Computed properties of CaY2Au2AgIn3 (Imm2)

CaY2Au2AgIn3 was derived from CaY2Au2AgIn3 (Amm2) by rearranging the Ca and Y atoms into a pattern of space group Imm2.

How was it computed?
r2SCAN: meta-GGA DFT (our DFT code), gave the structure
HSE06: hybrid DFT (our DFT code), at the r2SCAN geometry
PBEsol: plane-wave DFT (our DFT code), relaxed for itself

Computing times, on virtual CPUs of a shared AMD EPYC server
Method | k-points | One run
r2SCAN (our DFT code) | 5×5×5 | 2.7 min on 2 CPUs
r2SCAN (VASP) | 5×5×5 | not given
PBEsol (our DFT code) | 5×5×5 | 3 min on 1 CPU
r2SCAN+rVV10+SOC (our DFT code) | 5×5×5 | 2.7 min on 6 CPUs
HSE06 (our DFT code) | 5×5×5 | 1.9 min on 16 CPUs
HISS (our DFT code) | 5×5×5 | 1.9 min on 16 CPUs
One run is the wall time to compute the 18-atom cell from scratch, at fixed geometry with those k-points, plus any analysis of its bands, orbitals and charges, which differs between methods.

HSE06 tends to make a metal's bands too wide and its moments too large, so a GGA is often nearer to measurement. The density of states is a broadened average over interpolated bands, and can be 20% or more from the value at the Fermi level itself. The k-mesh alone can make changes of about 3% in the density of states, so its trend here is hardly resolved.

Where are the atoms?
The crystal is orthorhombic (Imm2). Its primitive cell in extended XYZ format, in Å:
18
Lattice="7.8023 0 0 0 0 -7.8443 -3.9011 6.778 3.9222" pbc="T T T"
Y 0 0 -0.003
Y 3.901 0 -7.837
Y 3.901 2.78 -3.047
Y 0 3.998 0.875
Ca 0 2.733 -3.042
Ca 3.901 4.045 0.88
Ag 0 0 -4.632
Ag 3.901 0 -4.674
In 1.999 0 -2.593
In 5.803 0 -2.593
In 1.954 1.785 -5.664
In 5.848 1.785 -5.664
In -1.947 4.993 -1.742
In 1.947 4.993 -1.742
Au 5.843 2.242 -0.711
Au 1.959 2.242 -0.711
Au 1.942 4.536 -4.633
Au -1.942 4.536 -4.633

What is known of its stability?
At 0 K, the machine-learned potential PET-MAD-S 1.6 finds no imaginary vibration at the zone centre.

What does the calculation predict?
Method | Formation energy (eV/atom) | Volume per atom (Å³) | Density of states within 0.4 eV of E_F (states/eV per atom)
r2SCAN | −0.742 | 23.05 | 0.41
HSE06 | n/a | n/a | 0.36
PBEsol | −0.690 | 22.38 | 0.44

It has no band gap in r2SCAN. It has none in HSE06 or HISS either.